Relaxed structures: TaNb2VN4

Hydrostatic pressure was applied to TaNb2VN4. The atoms and the lattice relaxed at each pressure.

TaNb2VN4 (Pmm2), relaxed in r2SCAN (VASP):
{"group": "Pmm2", "cell": {"a": 2.909, "b": 5.654, "c": 5.02}, "sites": [["N", "2g", 0, 0.2587, 0.6698], ["N", "2h", 0.5, 0.2565, 0.1639], ["Nb", "1a", 0, 0, 0.3331], ["Nb", "1c", 0.5, 0, 0.8333], ["Ta", "1b", 0, 0.5, 0.336], ["V", "1d", 0.5, 0.5, 0.8302]]}

TaNb2VN4 (Pmm2), relaxed in PBEsol (VASP):
{"group": "Pmm2", "cell": {"a": 2.892, "b": 5.619, "c": 4.987}, "sites": [["N", "2g", 0, 0.2589, 0.6709], ["N", "2h", 0.5, 0.2562, 0.1629], ["Nb", "1a", 0, 0, 0.3329], ["Nb", "1c", 0.5, 0, 0.8332], ["Ta", "1b", 0, 0.5, 0.3356], ["V", "1d", 0.5, 0.5, 0.8308]]}

TaNb2VN4 (Pmm2), relaxed in LAK (VASP):
{"group": "Pmm2", "cell": {"a": 2.933, "b": 5.708, "c": 5.059}, "sites": [["N", "2g", 0, 0.2592, 0.6691], ["N", "2h", 0.5, 0.2573, 0.1644], ["Nb", "1a", 0, 0, 0.3329], ["Nb", "1c", 0.5, 0, 0.833], ["Ta", "1b", 0, 0.5, 0.3366], ["V", "1d", 0.5, 0.5, 0.8306]]}

TaNb2VN4 (Pmm2), relaxed in WC (SIESTA):
{"group": "Pmm2", "cell": {"a": 2.899, "b": 5.637, "c": 4.999}, "sites": [["N", "2g", 0, 0.2594, 0.6705], ["N", "2h", 0.5, 0.257, 0.1632], ["Nb", "1a", 0, 0, 0.3329], ["Nb", "1c", 0.5, 0, 0.8331], ["Ta", "1b", 0, 0.5, 0.3356], ["V", "1d", 0.5, 0.5, 0.8309]]}

TaNb2VN4 (Pmm2), at 3 GPa, relaxed in r2SCAN (VASP):
{"group": "Pmm2", "cell": {"a": 2.9, "b": 5.641, "c": 5.004}, "sites": [["N", "2g", 0, 0.2589, 0.6701], ["N", "2h", 0.5, 0.2565, 0.1636], ["Nb", "1a", 0, 0, 0.3331], ["Nb", "1c", 0.5, 0, 0.8333], ["Ta", "1b", 0, 0.5, 0.336], ["V", "1d", 0.5, 0.5, 0.8303]]}

TaNb2VN4 (Pmm2), at 3 GPa, relaxed in PBEsol (VASP):
{"group": "Pmm2", "cell": {"a": 2.883, "b": 5.606, "c": 4.971}, "sites": [["N", "2g", 0, 0.259, 0.6712], ["N", "2h", 0.5, 0.2562, 0.1626], ["Nb", "1a", 0, 0, 0.3329], ["Nb", "1c", 0.5, 0, 0.8331], ["Ta", "1b", 0, 0.5, 0.3355], ["V", "1d", 0.5, 0.5, 0.8309]]}

TaNb2VN4 (Pmm2), at 3 GPa, relaxed in LAK (VASP):
{"group": "Pmm2", "cell": {"a": 2.923, "b": 5.694, "c": 5.042}, "sites": [["N", "2g", 0, 0.2593, 0.6693], ["N", "2h", 0.5, 0.2572, 0.1642], ["Nb", "1a", 0, 0, 0.3328], ["Nb", "1c", 0.5, 0, 0.8329], ["Ta", "1b", 0, 0.5, 0.3364], ["V", "1d", 0.5, 0.5, 0.8308]]}

TaNb2VN4 (Pmm2), at 6 GPa, relaxed in r2SCAN (VASP):
{"group": "Pmm2", "cell": {"a": 2.891, "b": 5.627, "c": 4.989}, "sites": [["N", "2g", 0, 0.259, 0.6703], ["N", "2h", 0.5, 0.2565, 0.1634], ["Nb", "1a", 0, 0, 0.3331], ["Nb", "1c", 0.5, 0, 0.8333], ["Ta", "1b", 0, 0.5, 0.3359], ["V", "1d", 0.5, 0.5, 0.8304]]}

TaNb2VN4 (Pmm2), at 6 GPa, relaxed in PBEsol (VASP):
{"group": "Pmm2", "cell": {"a": 2.875, "b": 5.593, "c": 4.956}, "sites": [["N", "2g", 0, 0.2592, 0.6714], ["N", "2h", 0.5, 0.2562, 0.1624], ["Nb", "1a", 0, 0, 0.3329], ["Nb", "1c", 0.5, 0, 0.8331], ["Ta", "1b", 0, 0.5, 0.3354], ["V", "1d", 0.5, 0.5, 0.831]]}

TaNb2VN4 (Pmm2), at 6 GPa, relaxed in LAK (VASP):
{"group": "Pmm2", "cell": {"a": 2.913, "b": 5.679, "c": 5.026}, "sites": [["N", "2g", 0, 0.2594, 0.6696], ["N", "2h", 0.5, 0.2572, 0.1639], ["Nb", "1a", 0, 0, 0.3328], ["Nb", "1c", 0.5, 0, 0.8329], ["Ta", "1b", 0, 0.5, 0.3364], ["V", "1d", 0.5, 0.5, 0.8309]]}

TaNb2VN4 (Pmm2), at 9 GPa, relaxed in r2SCAN (VASP):
{"group": "Pmm2", "cell": {"a": 2.883, "b": 5.615, "c": 4.974}, "sites": [["N", "2g", 0, 0.2592, 0.6705], ["N", "2h", 0.5, 0.2565, 0.1632], ["Nb", "1a", 0, 0, 0.3331], ["Nb", "1c", 0.5, 0, 0.8332], ["Ta", "1b", 0, 0.5, 0.3358], ["V", "1d", 0.5, 0.5, 0.8305]]}

TaNb2VN4 (Pmm2), at 9 GPa, relaxed in PBEsol (VASP):
{"group": "Pmm2", "cell": {"a": 2.867, "b": 5.58, "c": 4.941}, "sites": [["N", "2g", 0, 0.2593, 0.6717], ["N", "2h", 0.5, 0.2562, 0.1621], ["Nb", "1a", 0, 0, 0.3329], ["Nb", "1c", 0.5, 0, 0.833], ["Ta", "1b", 0, 0.5, 0.3354], ["V", "1d", 0.5, 0.5, 0.8311]]}

TaNb2VN4 (Pmm2), at 9 GPa, relaxed in LAK (VASP):
{"group": "Pmm2", "cell": {"a": 2.904, "b": 5.666, "c": 5.01}, "sites": [["N", "2g", 0, 0.2596, 0.6698], ["N", "2h", 0.5, 0.2572, 0.1637], ["Nb", "1a", 0, 0, 0.3328], ["Nb", "1c", 0.5, 0, 0.8329], ["Ta", "1b", 0, 0.5, 0.3363], ["V", "1d", 0.5, 0.5, 0.831]]}

TaNb2VN4 (Pmm2), at 9 GPa, relaxed in WC (SIESTA):
{"group": "Pmm2", "cell": {"a": 2.873, "b": 5.598, "c": 4.954}, "sites": [["N", "2g", 0, 0.2599, 0.6712], ["N", "2h", 0.5, 0.257, 0.1626], ["Nb", "1a", 0, 0, 0.3329], ["Nb", "1c", 0.5, 0, 0.833], ["Ta", "1b", 0, 0.5, 0.3354], ["V", "1d", 0.5, 0.5, 0.8312]]}
